Relaxed structures: ZnV2O4

In ZnV2O4, one V atom in 8 was replaced by K, Gd or Er. All runs used one cell of 28 atoms, in which the atoms and the lattice relaxed.

K substituting for V in ZnV2O4 (I41/amd), 1 in 8, spin-polarized, not the ground state, relaxed in PBEsol:
{"group": "P2/m", "cell": {"a": 6.091, "b": 5.861, "c": 8.375, "beta": 93.37}, "sites": [["K", "1d", 0.5, 0, 0], ["O", "2m", 0.0009, 0, 0.758], ["O", "2m", 0.4319, 0, 0.2846], ["O", "2n", 0.0019, 0.5, 0.2672], ["O", "2n", 0.4699, 0.5, 0.2596], ["O", "4o", 0.2082, 0.2548, 0.0325], ["O", "4o", 0.2449, 0.2794, 0.4973], ["V", "1a", 0, 0, 0], ["V", "1f", 0, 0.5, 0.5], ["V", "1h", 0.5, 0.5, 0.5], ["V", "4o", 0.232, 0.2541, 0.2559], ["Zn", "2m", 0.2642, 0, 0.6249], ["Zn", "2n", 0.2602, 0.5, 0.8811]]}

K substituting for V in ZnV2O4 (I41/amd), 1 in 8, spin-polarized, not the ground state, relaxed in r2SCAN:
{"group": "P2/m", "cell": {"a": 6.082, "b": 6.012, "c": 8.352, "beta": 93.51}, "sites": [["K", "1d", 0.5, 0, 0], ["O", "2m", 0.0002, 0, 0.24], ["O", "2m", 0.4354, 0, 0.2887], ["O", "2n", 0.0124, 0.5, 0.2682], ["O", "2n", 0.4729, 0.5, 0.2589], ["O", "4o", 0.2105, 0.2563, 0.033], ["O", "4o", 0.2437, 0.2801, 0.4963], ["V", "1a", 0, 0, 0], ["V", "1f", 0, 0.5, 0.5], ["V", "1h", 0.5, 0.5, 0.5], ["V", "4o", 0.2387, 0.2506, 0.2547], ["Zn", "2m", 0.2582, 0, 0.6203], ["Zn", "2n", 0.2535, 0.5, 0.8804]]}

Gd substituting for V in ZnV2O4 (I41/amd), 1 in 8, spin-polarized, not the ground state, relaxed in PBEsol:
{"group": "P2/m", "cell": {"a": 6.104, "b": 5.895, "c": 8.36, "beta": 91.95}, "sites": [["Gd", "1d", 0.5, 0, 0], ["O", "2m", 0.0108, 0, 0.2438], ["O", "2m", 0.4513, 0, 0.2671], ["O", "2n", 0.0063, 0.5, 0.265], ["O", "2n", 0.4725, 0.5, 0.2598], ["O", "4o", 0.2254, 0.246, 0.0199], ["O", "4o", 0.2472, 0.2781, 0.4982], ["V", "1a", 0, 0, 0], ["V", "1f", 0, 0.5, 0.5], ["V", "1h", 0.5, 0.5, 0.5], ["V", "4o", 0.2347, 0.2575, 0.259], ["Zn", "2m", 0.2559, 0, 0.6239], ["Zn", "2n", 0.2567, 0.5, 0.8736]]}

Gd substituting for V in ZnV2O4 (I41/amd), 1 in 8, spin-polarized, not the ground state, relaxed in r2SCAN:
{"group": "P2/m", "cell": {"a": 6.104, "b": 5.972, "c": 8.449, "beta": 91.16}, "sites": [["Gd", "1d", 0.5, 0, 0], ["O", "2m", 0.0045, 0, 0.2389], ["O", "2m", 0.4516, 0, 0.2656], ["O", "2n", 0.0112, 0.5, 0.2667], ["O", "2n", 0.4732, 0.5, 0.263], ["O", "4o", 0.2259, 0.2463, 0.0193], ["O", "4o", 0.2485, 0.2764, 0.4955], ["V", "1a", 0, 0, 0], ["V", "1f", 0, 0.5, 0.5], ["V", "1h", 0.5, 0.5, 0.5], ["V", "4o", 0.2344, 0.2539, 0.2581], ["Zn", "2m", 0.2571, 0, 0.6209], ["Zn", "2n", 0.2533, 0.5, 0.8727]]}
